Computed properties of CoNi2Li (P4/mmm)

CoNi2Li was derived from CoNi2Zn (P4/mmm) by replacing Zn by Li.

Structure relaxed by PBEsol in the program VASP. Relaxed separately: the machine-learned potential PET-OMat-S and MS1 (VASP).

Computing times, on virtual CPUs of a shared AMD EPYC server
Method | k-points | One run
PBEsol (VASP) | 14×14×5 | not given
MS1 (VASP) | 14×14×5 | not given
MS2 (VASP) | 14×14×5 | not given
PET-OMat-S | n/a | under 1 s on 1 CPU
PBEsol+DMFT (w2dynamics) | 26×26×10 | 14 min on 8 CPUs
One run is the wall time to compute the 4-atom cell from scratch, at fixed geometry with those k-points, plus any analysis of its bands, orbitals and charges, which differs between methods. DMFT's k-points and times are for primitive cells, which can have fewer atoms, and one run covers its bands and all the iterations of its loop.

The anisotropy is the energy with the spins across an axis, as a mean over such directions, less that with them along it. Here that axis is the crystal's main axis of symmetry. It is the spin-orbit part alone, with no dipolar or shape energy, for a perfectly ordered crystal at 0 K, from the magnetic force theorem on a finer k-mesh than the one listed (in the first method, 26×26×9). In tests on 17 metals, PBEsol gave the measured sign for 16, but came within a factor of two for only 10. MS1 is a meta-GGA “made simple”, with one fitted parameter. Bulk CoNi2Li was computed with parallel spins. At its relaxed geometry under PBEsol, the lower of two antiparallel starts ends within 15 meV per magnetic atom, so the true order is left open.

Property | PBEsol | PET-OMat-S | MS1
Formation energy (eV/atom) | 0.048 | 0.026 | 0.026
Spin moment per atom (μB) | 0.63 | n/a | 0.76
Volume per atom (Å³) | 10.89 | 11.26 | 11.10
Magnetocrystalline anisotropy (positive for an easy axis), in meV/atom | −0.019 | n/a | n/a
Magnetocrystalline anisotropy per volume (positive for an easy axis), in MJ/m³ | −0.28 | n/a | n/a

It has no band gap in PBEsol, and the states at the Fermi level are mainly Ni d and Co d. Dynamical mean-field theory (PBEsol+DMFT in w2dynamics; U = 7.3 eV and J = 0.88 eV on Co d; U = 8.5 eV and J = 0.93 eV on Ni d) describes the paramagnet at 600 K. Such results depend on U and J. The paramagnet is a Fermi liquid. It has a mass enhancement of 2.3 and unscreened d moments of up to 0.9 μB.

At 0 K, PBEsol finds no imaginary vibration at the zone centre. In PBEsol it is unstable against its elements.

The crystal is tetragonal (P4/mmm). Its primitive cell in POSCAR format:
CoNi2Li
1.0
2.4556 0 0
0 2.4556 0
0 0 7.222
Co Ni Li
1 2 1
Direct
0 0 0
0.5 0.5 0.2317
0.5 0.5 0.7683
0 0 0.5